Relaxed structures: Sn3GeSi8

In Sn3GeSi8, one Si atom in 24 (site 6 of 8) was replaced by C or P. All runs used one cell of 36 atoms, in which the atoms and the lattice relaxed.

Sn3GeSi8 (P3m1), relaxed in HSE06:
{"group": "P3m1", "cell": {"a": 4.053, "c": 19.951}, "sites": [["Ge", "1b", "1/3", "2/3", 0.5253], ["Si", "1a", 0, 0, 0.2511], ["Si", "1a", 0, 0, 0.3695], ["Si", "1a", 0, 0, 0.7656], ["Si", "1a", 0, 0, 0.8833], ["Si", "1b", "1/3", "2/3", 0.0367], ["Si", "1b", "1/3", "2/3", 0.4053], ["Si", "1b", "1/3", "2/3", 0.9191], ["Si", "1c", "2/3", "1/3", 0.2153], ["Sn", "1c", "2/3", "1/3", 0.085], ["Sn", "1c", "2/3", "1/3", 0.5766], ["Sn", "1c", "2/3", "1/3", 0.7173]]}

Sn3GeSi8 (P3m1), relaxed in HISS:
{"group": "P3m1", "cell": {"a": 4.037, "c": 19.85}, "sites": [["Ge", "1b", "1/3", "2/3", 0.5257], ["Si", "1a", 0, 0, 0.2512], ["Si", "1a", 0, 0, 0.3698], ["Si", "1a", 0, 0, 0.7651], ["Si", "1a", 0, 0, 0.883], ["Si", "1b", "1/3", "2/3", 0.0369], ["Si", "1b", "1/3", "2/3", 0.4057], ["Si", "1b", "1/3", "2/3", 0.919], ["Si", "1c", "2/3", "1/3", 0.2152], ["Sn", "1c", "2/3", "1/3", 0.0849], ["Sn", "1c", "2/3", "1/3", 0.5765], ["Sn", "1c", "2/3", "1/3", 0.7171]]}

C substituting for Si (site 6 of 8) in Sn3GeSi8 (P3m1), 1 in 24, relaxed in r2SCAN:
{"group": "P31m", "cell": {"a": 6.957, "c": 19.799}, "sites": [["C", "1a", 0, 0, 0.7828], ["Ge", "3c", 0, 0.3366, 0.4783], ["Si", "2b", "1/3", "2/3", 0.7843], ["Si", "3c", 0, 0.3259, 0.9587], ["Si", "3c", 0, 0.3292, 0.0771], ["Si", "3c", 0, 0.3365, 0.599], ["Si", "3c", 0, 0.6652, 0.114], ["Si", "3c", 0, 0.6664, 0.2324], ["Si", "3c", 0, 0.6741, 0.6358], ["Si", "3c", 0, 0.7126, 0.7547], ["Sn", "1a", 0, 0, 0.2833], ["Sn", "1a", 0, 0, 0.4264], ["Sn", "1a", 0, 0, 0.8992], ["Sn", "2b", "1/3", "2/3", 0.2825], ["Sn", "2b", "1/3", "2/3", 0.4238], ["Sn", "2b", "1/3", "2/3", 0.9135]]}

C substituting for Si (site 6 of 8) in Sn3GeSi8 (P3m1), 1 in 24, relaxed in PBEsol:
{"group": "P31m", "cell": {"a": 6.923, "c": 19.781}, "sites": [["C", "1a", 0, 0, 0.2175], ["Ge", "3c", 0, 0.6633, 0.5207], ["Si", "2b", "1/3", "2/3", 0.2164], ["Si", "3c", 0, 0.2863, 0.2447], ["Si", "3c", 0, 0.3261, 0.3633], ["Si", "3c", 0, 0.3334, 0.7684], ["Si", "3c", 0, 0.3348, 0.8867], ["Si", "3c", 0, 0.6635, 0.3998], ["Si", "3c", 0, 0.6713, 0.9231], ["Si", "3c", 0, 0.6752, 0.0413], ["Sn", "1a", 0, 0, 0.1018], ["Sn", "1a", 0, 0, 0.5741], ["Sn", "1a", 0, 0, 0.7168], ["Sn", "2b", "1/3", "2/3", 0.0871], ["Sn", "2b", "1/3", "2/3", 0.5768], ["Sn", "2b", "1/3", "2/3", 0.7176]]}

C substituting for Si (site 6 of 8) in Sn3GeSi8 (P3m1), 1 in 24, relaxed in HISS:
{"group": "P31m", "cell": {"a": 6.915, "c": 19.685}, "sites": [["C", "1a", 0, 0, 0.7825], ["Ge", "3c", 0, 0.3367, 0.4766], ["Si", "2b", "1/3", "2/3", 0.7863], ["Si", "3c", 0, 0.325, 0.959], ["Si", "3c", 0, 0.3289, 0.0779], ["Si", "3c", 0, 0.3364, 0.5974], ["Si", "3c", 0, 0.6651, 0.1148], ["Si", "3c", 0, 0.6664, 0.2336], ["Si", "3c", 0, 0.6746, 0.6344], ["Si", "3c", 0, 0.7134, 0.7533], ["Sn", "1a", 0, 0, 0.2837], ["Sn", "1a", 0, 0, 0.4264], ["Sn", "1a", 0, 0, 0.8994], ["Sn", "2b", "1/3", "2/3", 0.2828], ["Sn", "2b", "1/3", "2/3", 0.4237], ["Sn", "2b", "1/3", "2/3", 0.9154]]}

P substituting for Si (site 6 of 8) in Sn3GeSi8 (P3m1), 1 in 24, spin-polarized, relaxed in r2SCAN:
{"group": "P31m", "cell": {"a": 7.039, "c": 19.849}, "sites": [["Ge", "3c", 0, 0.3338, 0.476], ["P", "1a", 0, 0, 0.7826], ["Si", "2b", "1/3", "2/3", 0.7838], ["Si", "3c", 0, 0.3319, 0.08], ["Si", "3c", 0, 0.3343, 0.5966], ["Si", "3c", 0, 0.3346, 0.9617], ["Si", "3c", 0, 0.6649, 0.7496], ["Si", "3c", 0, 0.6664, 0.116], ["Si", "3c", 0, 0.6664, 0.2342], ["Si", "3c", 0, 0.6681, 0.6312], ["Sn", "1a", 0, 0, 0.2827], ["Sn", "1a", 0, 0, 0.4249], ["Sn", "1a", 0, 0, 0.9139], ["Sn", "2b", "1/3", "2/3", 0.2828], ["Sn", "2b", "1/3", "2/3", 0.4246], ["Sn", "2b", "1/3", "2/3", 0.9137]]}

P substituting for Si (site 6 of 8) in Sn3GeSi8 (P3m1), 1 in 24, spin-polarized, relaxed in PBEsol:
{"group": "P31m", "cell": {"a": 7.016, "c": 19.788}, "sites": [["Ge", "3c", 0, 0.666, 0.5232], ["P", "1a", 0, 0, 0.2178], ["Si", "2b", "1/3", "2/3", 0.2168], ["Si", "3c", 0, 0.3318, 0.3686], ["Si", "3c", 0, 0.3336, 0.7662], ["Si", "3c", 0, 0.3337, 0.8845], ["Si", "3c", 0, 0.3338, 0.25], ["Si", "3c", 0, 0.6653, 0.4023], ["Si", "3c", 0, 0.6654, 0.0385], ["Si", "3c", 0, 0.6682, 0.9201], ["Sn", "1a", 0, 0, 0.0866], ["Sn", "1a", 0, 0, 0.5752], ["Sn", "1a", 0, 0, 0.7173], ["Sn", "2b", "1/3", "2/3", 0.0868], ["Sn", "2b", "1/3", "2/3", 0.5756], ["Sn", "2b", "1/3", "2/3", 0.7172]]}
